Relaxed structures: Ga8TeSe3S4

In Ga8TeSe3S4, one Se atom in 6 (site 2 of 3) was replaced by P or Br. All runs used one cell of 32 atoms, in which the atoms and the lattice relaxed.

Ga8TeSe3S4 (P1), relaxed in r2SCAN+D3(BJ):
32
Lattice="-1.2452 -3.7097 6.287 -1.2457 3.7134 6.2891 -15.1599 1.8549 -6.258" pbc="T T T"
Se -13.84 1.855 -3.834
Ga -13.096 1.856 -1.505
Ga -10.708 1.856 -1.03
Se -14.45 0 -0.676
Se -14.45 3.712 -0.675
S -6.49 1.857 -0.187
S -9.928 0 0.211
Ga -5.674 0.001 1.018
Ga -3.282 0.001 1.473
Ga -13.716 0.001 1.649
Ga -13.716 3.713 1.65
Ga -11.328 0.001 2.117
Ga -11.328 3.712 2.118
Se -15.085 1.857 2.455
Se -7.229 0.002 2.927
Se -7.229 3.714 2.928
S -10.547 -1.855 3.359
S -10.548 1.857 3.36
Te -2.342 0.002 3.91
Ga -6.316 -1.854 4.239
Ga -6.316 1.858 4.24
Ga -3.947 -1.854 4.746
Ga -3.947 1.858 4.747
Ga -14.341 1.858 4.783
Ga -11.954 1.858 5.258
S -7.736 1.858 6.101
S -11.173 0.002 6.499
S -3.33 -1.853 6.973
S -3.33 1.858 6.974
Ga -6.92 0.003 7.306
Ga -4.527 0.002 7.761
Te -3.588 0.004 10.198

Ga8TeSe3S4 (P1), relaxed in rVV10:
32
Lattice="-1.2708 -3.7904 6.4266 -1.2715 3.7954 6.4294 -15.1194 1.8957 -6.3271" pbc="T T T"
Se -13.867 1.896 -3.866
Ga -13.101 1.897 -1.485
Ga -10.668 1.897 -1.001
Se -14.486 0.001 -0.636
Se -14.487 3.794 -0.635
S -6.526 1.897 -0.172
S -9.876 0.001 0.267
Ga -5.695 0.001 1.056
Ga -3.256 0.001 1.523
Ga -13.738 0.002 1.74
Ga -13.738 3.795 1.741
Ga -11.304 0.002 2.216
Ga -11.304 3.795 2.217
Se -15.139 1.898 2.562
Se -7.283 0.002 3.01
Se -7.284 3.795 3.012
S -10.51 -1.894 3.484
S -10.51 1.899 3.485
Te -2.304 0.003 4.012
Ga -6.351 -1.894 4.353
Ga -6.351 1.899 4.355
Ga -3.937 -1.894 4.87
Ga -14.372 1.9 4.943
Ga -3.937 1.899 4.872
Ga -11.939 1.9 5.427
S -7.797 1.9 6.256
S -11.148 0.003 6.695
S -3.306 -1.893 7.143
S -3.307 1.9 7.144
Ga -6.966 0.003 7.484
Ga -4.527 0.003 7.951
Te -3.575 0.005 10.44

P substituting for Se (site 2 of 3) in Ga8TeSe3S4 (P1), 1 in 6, relaxed in r2SCAN+D3(BJ):
32
Lattice="-1.2877 -3.7244 6.2982 -1.2916 3.7262 6.2984 -14.7554 1.8697 -6.085" pbc="T T T"
Se -13.528 1.859 -3.756
Ga -12.886 1.963 -1.4
Ga -10.484 1.875 -0.949
Se -14.113 0.007 -0.613
P -14.13 3.731 -0.613
S -6.345 1.862 -0.094
S -9.717 0.008 0.3
Ga -5.557 0 1.122
Ga -3.165 0 1.596
Ga -13.531 3.733 1.608
Ga -13.508 0.007 1.731
Ga -11.119 0.007 2.206
Ga -11.148 3.733 2.19
Se -14.816 1.88 2.543
Se -7.121 0.002 3.025
Se -7.119 3.726 3.026
S -10.36 -1.859 3.447
S -10.363 1.876 3.447
Te -2.245 0.012 4.044
Ga -6.216 -1.86 4.338
Ga -6.223 1.864 4.343
Ga -3.845 -1.86 4.858
Ga -14.176 1.777 4.899
Ga -3.858 1.863 4.871
Ga -11.773 1.866 5.351
S -7.642 1.864 6.206
S -10.989 0.009 6.603
S -3.272 -1.861 7.097
S -3.269 1.865 7.105
Ga -6.846 0.002 7.419
Ga -4.454 0.001 7.893
Te -3.538 -0.007 10.342

P substituting for Se (site 2 of 3) in Ga8TeSe3S4 (P1), 1 in 6, relaxed in rVV10:
32
Lattice="-1.3151 -3.8028 6.4326 -1.3204 3.8057 6.4332 -14.8027 1.9118 -6.1589" pbc="T T T"
Se -13.613 1.9 -3.786
Ga -12.947 2.015 -1.375
Ga -10.496 1.915 -0.919
Se -14.203 0.008 -0.578
P -14.228 3.812 -0.581
S -6.416 1.903 -0.09
S -9.713 0.01 0.359
Ga -5.613 0.001 1.151
Ga -3.174 0.003 1.639
Ga -13.617 3.814 1.682
Ga -13.587 0.009 1.818
Ga -11.149 0.01 2.302
Ga -11.188 3.814 2.285
Se -14.93 1.921 2.648
Se -7.214 0.002 3.097
Se -7.213 3.806 3.097
S -10.373 -1.895 3.568
S -10.377 1.917 3.568
Te -2.238 0.016 4.138
Ga -6.287 -1.899 4.44
Ga -6.297 1.905 4.444
Ga -3.869 -1.897 4.969
Ga -3.885 1.905 4.982
Ga -14.265 1.808 5.058
Ga -11.814 1.908 5.515
S -7.741 1.905 6.346
S -11.016 0.011 6.795
S -3.285 -1.898 7.253
S -3.283 1.907 7.261
Ga -6.93 0.004 7.583
Ga -4.491 0.003 8.07
Te -3.558 -0.005 10.57

Br substituting for Se (site 2 of 3) in Ga8TeSe3S4 (P1), 1 in 6, relaxed in r2SCAN+D3(BJ):
32
Lattice="-1.2741 -3.715 6.2893 -1.2738 3.7224 6.2937 -15.1404 1.8549 -6.1907" pbc="T T T"
Se -13.926 1.9 -3.854
Ga -12.994 1.551 -1.638
Ga -10.685 1.834 -1.006
Se -14.553 -0.003 -0.62
Br -14.265 3.711 -0.608
S -6.497 1.859 -0.163
S -9.926 0 0.266
Ga -5.691 0 1.047
Ga -3.301 -0.001 1.513
Ga -13.746 0.002 1.684
Ga -13.734 3.722 2.063
Ga -11.346 0.002 2.158
Ga -11.327 3.722 2.182
Se -15.198 1.82 2.441
Se -7.25 0.002 2.954
Se -7.254 3.722 2.955
S -10.552 -1.849 3.396
S -10.553 1.854 3.399
Te -2.373 0.008 3.958
Ga -6.343 -1.858 4.268
Ga -6.351 1.863 4.272
Ga -14.265 2.17 4.656
Ga -3.975 -1.858 4.782
Ga -3.985 1.862 4.792
Ga -11.957 1.887 5.288
S -7.776 1.864 6.131
S -11.245 0.001 6.531
S -3.379 -1.856 7.016
S -3.377 1.862 7.022
Ga -6.967 0.004 7.338
Ga -4.576 0.003 7.805
Te -3.647 -0.001 10.249

Br substituting for Se (site 2 of 3) in Ga8TeSe3S4 (P1), 1 in 6, relaxed in rVV10:
32
Lattice="-1.2884 -3.7959 6.4487 -1.2902 3.818 6.4614 -15.0744 1.8964 -6.2993" pbc="T T T"
Se -13.912 1.932 -3.879
Ga -13.001 1.71 -1.573
Ga -10.597 1.872 -0.985
Se -14.529 0.003 -0.597
Br -14.403 3.798 -0.572
S -6.53 1.906 -0.156
S -9.849 -0.005 0.317
Ga -5.702 0.003 1.072
Ga -3.259 0 1.54
Ga -13.728 0.013 1.78
Ga -13.718 3.83 2.037
Ga -11.279 0.006 2.264
Ga -11.251 3.818 2.301
Se -15.188 1.892 2.588
Se -7.286 0.008 3.036
Se -7.291 3.817 3.04
S -10.474 -1.886 3.528
S -10.487 1.9 3.537
Te -2.33 0.014 4.044
Ga -6.367 -1.896 4.387
Ga -6.375 1.914 4.395
Ga -3.95 -1.897 4.909
Ga -3.96 1.914 4.919
Ga -14.282 2.119 4.899
Ga -11.884 1.926 5.488
S -7.824 1.918 6.302
S -11.186 -0.003 6.749
S -3.325 -1.891 7.188
S -3.324 1.917 7.196
Ga -6.993 0.014 7.527
Ga -4.548 0.013 7.996
Te -3.614 0.016 10.499
